Relaxed structures: LaCu7O12

In LaCu7O12, one Cu atom in 14 (6-fold site) was replaced by Zn, Cd or Pt. All runs used one cell of 40 atoms, in which the atoms and the lattice relaxed.

Zn substituting for Cu (6-fold site) in LaCu7O12 (Im-3), 1 in 14, relaxed in r2SCAN:
{"group": "R-3", "cell": {"a": 10.315, "c": 12.692}, "sites": [["Cu", "3a", 0, 0, 0], ["Cu", "9d", 0, 0.5, 0.5], ["Cu", "9e", 0, 0.5, 0], ["Cu", "18f", 0.0014, 0.4969, 0.7476], ["La", "6c", 0, 0, 0.2491], ["O", "18f", 0.01, 0.1618, 0.9126], ["O", "18f", 0.0153, 0.169, 0.4081], ["O", "18f", 0.0441, 0.2654, 0.201], ["O", "18f", 0.0481, 0.2661, 0.7034], ["Zn", "3b", 0, 0, 0.5]]}

Zn substituting for Cu (6-fold site) in LaCu7O12 (Im-3), 1 in 14, relaxed in PBEsol:
{"group": "R-3", "cell": {"a": 10.296, "c": 12.657}, "sites": [["Cu", "3a", 0, 0, 0], ["Cu", "9d", 0, 0.5, 0.5], ["Cu", "9e", 0, 0.5, 0], ["Cu", "18f", 0.0013, 0.4975, 0.7479], ["La", "6c", 0, 0, 0.2491], ["O", "18f", 0.0103, 0.1615, 0.912], ["O", "18f", 0.0144, 0.1678, 0.4079], ["O", "18f", 0.045, 0.2651, 0.2017], ["O", "18f", 0.048, 0.266, 0.7036], ["Zn", "3b", 0, 0, 0.5]]}

Cd substituting for Cu (6-fold site) in LaCu7O12 (Im-3), 1 in 14, relaxed in r2SCAN:
{"group": "R-3", "cell": {"a": 10.384, "c": 12.851}, "sites": [["Cd", "3b", 0, 0, 0.5], ["Cu", "3a", 0, 0, 0], ["Cu", "9d", 0, 0.5, 0.5], ["Cu", "9e", 0, 0.5, 0], ["Cu", "18f", 0.0056, 0.497, 0.7438], ["La", "6c", 0, 0, 0.2454], ["O", "18f", 0.0105, 0.1619, 0.9139], ["O", "18f", 0.014, 0.1753, 0.4008], ["O", "18f", 0.0425, 0.2637, 0.1971], ["O", "18f", 0.0476, 0.2649, 0.7038]]}

Cd substituting for Cu (6-fold site) in LaCu7O12 (Im-3), 1 in 14, relaxed in PBEsol:
{"group": "R-3", "cell": {"a": 10.366, "c": 12.792}, "sites": [["Cd", "3b", 0, 0, 0.5], ["Cu", "3a", 0, 0, 0], ["Cu", "9d", 0, 0.5, 0.5], ["Cu", "9e", 0, 0.5, 0], ["Cu", "18f", 0.0056, 0.498, 0.7442], ["La", "6c", 0, 0, 0.2453], ["O", "18f", 0.0112, 0.1619, 0.9131], ["O", "18f", 0.0126, 0.1734, 0.4004], ["O", "18f", 0.0445, 0.264, 0.1986], ["O", "18f", 0.048, 0.2655, 0.7044]]}

Pt substituting for Cu (6-fold site) in LaCu7O12 (Im-3), 1 in 14, relaxed in r2SCAN:
{"group": "R-3", "cell": {"a": 10.385, "c": 12.665}, "sites": [["Cu", "3b", 0, 0, 0.5], ["Cu", "9d", 0, 0.5, 0.5], ["Cu", "9e", 0, 0.5, 0], ["Cu", "18f", 0.0045, 0.4993, 0.2495], ["La", "6c", 0, 0, 0.2534], ["O", "18f", 0.0039, 0.845, 0.9099], ["O", "18f", 0.0147, 0.8515, 0.4122], ["O", "18f", 0.045, 0.777, 0.2034], ["O", "18f", 0.0493, 0.7837, 0.7037], ["Pt", "3a", 0, 0, 0]]}

Pt substituting for Cu (6-fold site) in LaCu7O12 (Im-3), 1 in 14, relaxed in PBEsol:
{"group": "R-3", "cell": {"a": 10.357, "c": 12.655}, "sites": [["Cu", "3b", 0, 0, 0.5], ["Cu", "9d", 0, 0.5, 0.5], ["Cu", "9e", 0, 0.5, 0], ["Cu", "18f", 0.0047, 0.4996, 0.2492], ["La", "6c", 0, 0, 0.2544], ["O", "18f", 0.0034, 0.8464, 0.9087], ["O", "18f", 0.0144, 0.8519, 0.4121], ["O", "18f", 0.0449, 0.7775, 0.2037], ["O", "18f", 0.049, 0.7838, 0.7035], ["Pt", "3a", 0, 0, 0]]}
